Ta12FeOs3 (I4/mmm)

This crystal was modelled from Ta3Ru (P4/mmm) by replacing 75% of the Ru by Os in an ordered pattern, then replacing Ru by Fe.

Method
We optimised the atoms and lattice with plane-wave r2SCAN in VASP, keeping the symmetry. For comparison we relaxed it with PBEsol (VASP) and the machine-learned potential MACE-MPA-0.

Computing times, on virtual CPUs of a shared AMD EPYC server
Method | k-points | One run
r2SCAN (VASP) | 6×6×6 | not given
PBEsol (VASP) | 6×6×6 | not given
MACE-MPA-0 | n/a | under 1 s on 1 CPU
PBEsol+DMFT (w2dynamics) | 6×6×6 | 21 min on 8 CPUs
One run is the wall time to compute the 16-atom cell from scratch, at fixed geometry with those k-points, plus any analysis of its bands, orbitals and charges, which differs between methods. DMFT's k-points and times are for primitive cells, which can have fewer atoms, and one run covers its bands and all the iterations of its loop.

r2SCAN tends to overstate a metal's moments. The spins were started parallel, and another order may lie lower.

Properties
Method | Formation energy (eV/atom) | Spin moment per atom (μB) | Volume per atom (Å³) | Bulk modulus (GPa)
r2SCAN | −0.245 | 0.06 | 16.83 | n/a
PBEsol | −0.213 | 0.04 | 16.46 | n/a
MACE-MPA-0 | −0.222 | n/a | 17.02 | 290

It has no band gap in r2SCAN, and the states at the Fermi level are mainly Ta d. Dynamical mean-field theory (PBEsol+DMFT in w2dynamics; U = 6.6 eV and J = 0.82 eV on Fe d) describes the paramagnet at 600 K. Such results depend on U and J. The paramagnet is a Fermi liquid. It has a mass enhancement of 1.2 and unscreened d moments of up to 0.7 μB.

Stability
At 0 K, MACE-MPA-0 finds no imaginary vibration in a supercell of 64 atoms.

Structure
The crystal is tetragonal (I4/mmm). Its primitive cell in POSCAR format:
Ta12FeOs3
1.0
0 -6.3965 0
6.3965 0 0
-3.1982 -3.1982 6.5833
Os Fe Ta
3 1 12
Direct
0.75 0.25 0.5
0.75 0.75 0.5
0.25 0.25 0.5
0.25 0.75 0.5
0.9992 0.0008 0.0017
0 0.5 0
0.5 0 0
0.5008 0.4992 0.9983
0.1218 0.8782 0.2602
0.1218 0.382 0.2602
0.618 0.8782 0.2602
0.618 0.382 0.2602
0.882 0.118 0.7398
0.882 0.6218 0.7398
0.3782 0.118 0.7398
0.3782 0.6218 0.7398